Relaxed structures: Mg3La3IrPd2

In Mg3La3IrPd2, every Ir atom was replaced by Co, Ni or Ru. Each began in the structure of Mg3La3IrPd2, and the atoms and the lattice relaxed within its symmetry.

Mg3La3IrPd2 (P-62m), relaxed in r2SCAN (our DFT code):
{"group": "P-62m", "cell": {"a": 7.604, "c": 4.25}, "sites": [["Ir", "1a", 0, 0, 0], ["La", "3f", 0, 0.5934, 0], ["Mg", "3g", 0, 0.231, 0.5], ["Pd", "2d", "1/3", "2/3", 0.5]]}

Mg3La3IrPd2 (P-62m), relaxed in N12 (VASP):
{"group": "P-62m", "cell": {"a": 7.52, "c": 4.253}, "sites": [["Ir", "1a", 0, 0, 0], ["La", "3f", 0, 0.5941, 0], ["Mg", "3g", 0, 0.2332, 0.5], ["Pd", "2d", "1/3", "2/3", 0.5]]}

Mg3La3IrPd2 (P-62m), relaxed in r2SCAN+rVV10 (our DFT code):
{"group": "P-62m", "cell": {"a": 7.563, "c": 4.237}, "sites": [["Ir", "1a", 0, 0, 0], ["La", "3f", 0, 0.5928, 0], ["Mg", "3g", 0, 0.2315, 0.5], ["Pd", "2d", "1/3", "2/3", 0.5]]}

Mg3La3CoPd2 (P-62m), relaxed in PBEsol (our DFT code):
{"group": "P-62m", "cell": {"a": 7.478, "c": 4.169}, "sites": [["Co", "1a", 0, 0, 0], ["La", "3f", 0, 0.5966, 0], ["Mg", "3g", 0, 0.2341, 0.5], ["Pd", "2d", "1/3", "2/3", 0.5]]}

Mg3La3CoPd2 (P-62m), relaxed in N12 (VASP):
{"group": "P-62m", "cell": {"a": 7.516, "c": 4.204}, "sites": [["Co", "1a", 0, 0, 0], ["La", "3f", 0, 0.5971, 0], ["Mg", "3g", 0, 0.2326, 0.5], ["Pd", "2d", "1/3", "2/3", 0.5]]}

Mg3La3CoPd2 (P-62m), relaxed in r2SCAN+rVV10 (our DFT code):
{"group": "P-62m", "cell": {"a": 7.572, "c": 4.173}, "sites": [["Co", "1a", 0, 0, 0], ["La", "3f", 0, 0.5945, 0], ["Mg", "3g", 0, 0.2307, 0.5], ["Pd", "2d", "1/3", "2/3", 0.5]]}

Mg3La3NiPd2 (P-62m), relaxed in PBEsol (our DFT code):
{"group": "P-62m", "cell": {"a": 7.559, "c": 4.111}, "sites": [["La", "3f", 0, 0.5901, 0], ["Mg", "3g", 0, 0.2334, 0.5], ["Ni", "1a", 0, 0, 0], ["Pd", "2d", "1/3", "2/3", 0.5]]}

Mg3La3NiPd2 (P-62m), relaxed in r2SCAN+rVV10 (our DFT code):
{"group": "P-62m", "cell": {"a": 7.651, "c": 4.118}, "sites": [["La", "3f", 0, 0.5884, 0], ["Mg", "3g", 0, 0.2301, 0.5], ["Ni", "1a", 0, 0, 0], ["Pd", "2d", "1/3", "2/3", 0.5]]}

Mg3La3RuPd2 (P-62m), relaxed in PBEsol (our DFT code):
{"group": "P-62m", "cell": {"a": 7.424, "c": 4.282}, "sites": [["La", "3f", 0, 0.5994, 0], ["Mg", "3g", 0, 0.2378, 0.5], ["Pd", "2d", "1/3", "2/3", 0.5], ["Ru", "1a", 0, 0, 0]]}

Mg3La3RuPd2 (P-62m), relaxed in N12 (VASP):
{"group": "P-62m", "cell": {"a": 7.453, "c": 4.321}, "sites": [["La", "3f", 0, 0.5984, 0], ["Mg", "3g", 0, 0.2349, 0.5], ["Pd", "2d", "1/3", "2/3", 0.5], ["Ru", "1a", 0, 0, 0]]}

Mg3La3RuPd2 (P-62m), relaxed in r2SCAN+rVV10 (our DFT code):
{"group": "P-62m", "cell": {"a": 7.515, "c": 4.28}, "sites": [["La", "3f", 0, 0.5972, 0], ["Mg", "3g", 0, 0.2344, 0.5], ["Pd", "2d", "1/3", "2/3", 0.5], ["Ru", "1a", 0, 0, 0]]}
